Relaxed structures: HfZrNb2Si2

In HfZrNb2Si2, every Nb atom was replaced by V, Mo or Ta. Each began in the structure of HfZrNb2Si2, and the atoms and the lattice relaxed within its symmetry.

HfZrNb2Si2 (I4mm), relaxed in LDA (VASP):
{"group": "I4mm", "cell": {"a": 3.764, "c": 14.537}, "sites": [["Hf", "2a", 0, 0, 0.0002], ["Nb", "4b", 0, 0.5, 0.3226], ["Si", "2a", 0, 0, 0.1873], ["Si", "2a", 0, 0, 0.4568], ["Zr", "2a", 0, 0, 0.6437]]}

HfZrV2Si2 (I4mm), relaxed in PBEsol (our DFT code):
{"group": "I4mm", "cell": {"a": 3.648, "c": 14.201}, "sites": [["Hf", "2a", 0, 0, 0.9991], ["Si", "2a", 0, 0, 0.1959], ["Si", "2a", 0, 0, 0.4485], ["V", "4b", 0, 0.5, 0.3225], ["Zr", "2a", 0, 0, 0.6446]]}

HfZrV2Si2 (I4mm), relaxed in HSE06 (our DFT code):
{"group": "I4mm", "cell": {"a": 3.669, "c": 14.252}, "sites": [["Hf", "2a", 0, 0, 0.9988], ["Si", "2a", 0, 0, 0.197], ["Si", "2a", 0, 0, 0.4474], ["V", "4b", 0, 0.5, 0.3225], ["Zr", "2a", 0, 0, 0.6451]]}

HfZrMo2Si2 (I4mm), relaxed in PBEsol (our DFT code):
{"group": "I4mm", "cell": {"a": 3.748, "c": 14.204}, "sites": [["Hf", "2a", 0, 0, 0.9966], ["Mo", "4b", 0, 0.5, 0.3226], ["Si", "2a", 0, 0, 0.1906], ["Si", "2a", 0, 0, 0.4537], ["Zr", "2a", 0, 0, 0.6471]]}

HfZrMo2Si2 (I4mm), relaxed in HSE06 (our DFT code):
{"group": "I4mm", "cell": {"a": 3.769, "c": 14.229}, "sites": [["Hf", "2a", 0, 0, 0.9958], ["Mo", "4b", 0, 0.5, 0.3225], ["Si", "2a", 0, 0, 0.1908], ["Si", "2a", 0, 0, 0.4535], ["Zr", "2a", 0, 0, 0.6482]]}

HfZrTa2Si2 (I4mm), relaxed in LDA (VASP):
{"group": "I4mm", "cell": {"a": 3.782, "c": 14.478}, "sites": [["Hf", "2a", 0, 0, 0.9995], ["Si", "2a", 0, 0, 0.188], ["Si", "2a", 0, 0, 0.4562], ["Ta", "4b", 0, 0.5, 0.3226], ["Zr", "2a", 0, 0, 0.6443]]}

HfZrTa2Si2 (I4mm), relaxed in HSE06 (our DFT code):
{"group": "I4mm", "cell": {"a": 3.83, "c": 14.647}, "sites": [["Hf", "2a", 0, 0, 0], ["Si", "2a", 0, 0, 0.1895], ["Si", "2a", 0, 0, 0.4548], ["Ta", "4b", 0, 0.5, 0.3225], ["Zr", "2a", 0, 0, 0.644]]}

HfZrV2Si2 (I4mm), held on the lattice of HfZrNb2Si2, relaxed in r2SCAN (our DFT code):
{"group": "I4mm", "cell": {"a": 3.82, "c": 14.725}, "sites": [["Hf", "2a", 0, 0, 0.9963], ["Si", "2a", 0, 0, 0.1976], ["Si", "2a", 0, 0, 0.4471], ["V", "4b", 0, 0.5, 0.3227], ["Zr", "2a", 0, 0, 0.6468]]}

HfZrV2Si2 (I4mm), held on the lattice of HfZrNb2Si2, relaxed in PBEsol (our DFT code):
{"group": "I4mm", "cell": {"a": 3.789, "c": 14.618}, "sites": [["Hf", "2a", 0, 0, 0.9968], ["Si", "2a", 0, 0, 0.1972], ["Si", "2a", 0, 0, 0.4474], ["V", "4b", 0, 0.5, 0.3226], ["Zr", "2a", 0, 0, 0.6465]]}

HfZrV2Si2 (I4mm), held on the lattice of HfZrNb2Si2, relaxed in HSE06 (our DFT code):
{"group": "I4mm", "cell": {"a": 3.811, "c": 14.698}, "sites": [["Hf", "2a", 0, 0, 0.9966], ["Si", "2a", 0, 0, 0.1984], ["Si", "2a", 0, 0, 0.4462], ["V", "4b", 0, 0.5, 0.3225], ["Zr", "2a", 0, 0, 0.647]]}
